Relaxed structures: GeO2

The outermost plane of O on both faces of a (100) film of GeO2 was replaced by S, Se or Te. The film has 15 atoms in its cell. They relaxed, at the in-plane lattice that an earlier step gave it.

A (100) film of GeO2, about 11 Å thick, relaxed in PBEsol (Quantum ESPRESSO):
15
Lattice="4.426 0 0 0 2.8869 0 0 0 23.5675" pbc="T T F"
O 2.824 0 6.39
Ge 2.293 1.443 7.366
O 1.204 0 8.131
O 3.5 1.443 8.759
Ge 0.004 0 9.569
O 0.866 1.443 10.412
O 3.082 0 10.941
Ge 2.213 1.443 11.784
O 1.344 0 12.626
O 3.56 1.443 13.156
Ge 4.422 0 13.999
O 0.926 1.443 14.808
O 3.222 0 15.436
Ge 2.133 1.443 16.202
O 1.602 0 17.178

A (100) film of GeO2, about 11 Å thick, with S for the outermost O, relaxed in PBEsol (Quantum ESPRESSO):
15
Lattice="4.426 0 0 0 2.8869 0 0 0 23.8152" pbc="T T F"
S 2.883 0 5.97
Ge 2.262 1.443 7.477
O 1.247 0 8.266
O 3.516 1.443 8.863
Ge 0.002 0 9.692
O 0.866 1.443 10.535
O 3.08 0 11.061
Ge 2.213 1.443 11.908
O 1.346 0 12.754
O 3.56 1.443 13.281
Ge 4.424 0 14.123
O 0.91 1.443 14.952
O 3.179 0 15.549
Ge 2.164 1.443 16.338
S 1.543 0 17.846

A (100) film of GeO2, about 11 Å thick, with Se for the outermost O, relaxed in PBEsol (Quantum ESPRESSO):
15
Lattice="4.426 0 0 0 2.8869 0 0 0 23.8152" pbc="T T F"
Se 3.131 0 5.638
Ge 2.231 1.443 7.456
O 1.263 0 8.234
O 3.526 1.443 8.838
Ge 4.423 0 9.687
O 0.884 1.443 10.51
O 3.091 0 11.064
Ge 2.213 1.443 11.908
O 1.335 0 12.751
O 3.542 1.443 13.305
Ge 0.003 0 14.129
O 0.9 1.443 14.977
O 3.163 0 15.581
Ge 2.195 1.443 16.359
Se 1.295 0 18.177

A (100) film of GeO2, about 11 Å thick, with Te for the outermost O, relaxed in PBEsol (Quantum ESPRESSO):
15
Lattice="4.426 0 0 0 2.8869 0 0 0 23.8152" pbc="T T F"
Te 0.193 0 4.58
Ge 2.204 1.443 7.428
O 1.237 0 8.225
O 3.521 1.443 8.868
Ge 4.419 0 9.693
O 0.892 1.443 10.515
O 3.096 0 11.077
Ge 2.213 1.443 11.908
O 1.33 0 12.739
O 3.534 1.443 13.3
Ge 0.007 0 14.122
O 0.905 1.443 14.947
O 3.189 0 15.59
Ge 2.222 1.443 16.387
Te 4.233 0 19.236
